Crystal record: ZnLuGaSe2STe (P1)

This crystal was modelled from ZnInGaSe3Te (P1) by replacing 33.3% of the Se by S in an ordered pattern, then replacing In by Lu.

How was it computed?
Structure relaxed by PBEsol in our DFT code. Also run on that structure: PBEsol+U (VASP; U = 5 eV on Zn d). Relaxed separately: the hybrid HSE06 (our DFT code).

Computing times, on virtual CPUs of a shared AMD EPYC server
Method | k-points | One run
PBEsol (our DFT code) | 5×5×5 | 95 s on 1 CPU
PBEsol+U (VASP) | 5×5×5 | not given
r2SCAN (our DFT code) | 5×5×5 | 76 s on 1 CPU
TASK (VASP) | 5×5×5 | not given
HISS (our DFT code) | 3×3×3 | 1.7 min on 1 CPU
HSE06 (our DFT code) | 3×3×3 | 1.7 min on 1 CPU
HSE06 (VASP) | 3×3×3 | not given
One run is the wall time to compute the 7-atom cell from scratch, at fixed geometry with those k-points, plus any analysis of its bands, orbitals and charges, which differs between methods. Semilocal runs correct the energies, forces and stresses of HISS (our DFT code) and HSE06 (our DFT code) for a coarse k-mesh, and a single run's time leaves them out.

The cell's proportions changed by 38% as it relaxed. Spin-orbit coupling is left out of the properties listed below, though the crystal holds Te. The formation energy's elemental references include the S8 molecule. The HSE06 k-mesh is coarse, which can put its gap about 0.05 eV off.

Where are the atoms?
The crystal is triclinic, P1 (No. 1), with a = 6.142 Å, b = 6.163 Å, c = 6.424 Å, α = 116.5°, β = 94.0°, γ = 116.7°. Its sites are Zn (0.993, 0.006, 0.012); Ga (0.258, 0.515, 0.774); S (0.632, 0.753, 0.092); Se (0.911, 0.305, 0.911), (0.121, 0.771, 0.666); Lu (0.510, 0.897, 0.483); Te (0.400, 0.298, 0.401).

What is known of its stability?
At 0 K, PBEsol finds no imaginary vibration at the zone centre, though the machine-learned potential PET-MAD-S 1.6 finds a vibration that is very soft or unstable.

What does the calculation predict?
Property | Method and value
Band gap (eV) | PBEsol gives 1.87, HSE06 gives 2.92, PBEsol+U gives 1.90
Formation energy (eV/atom) | PBEsol gives −0.839, HSE06 gives −1.040
Volume per atom (Å³) | PBEsol gives 26.13, HSE06 gives 27.81
Mean static permittivity | PBEsol gives 15.1
Bulk modulus (GPa) | PBEsol gives 31, HSE06 gives 26

In PBEsol the gap is direct; the valence edge is mainly Se p and S p. Local-orbital rev-vdW-DF2 in the program CP2K has no result, as it failed a test of convergence.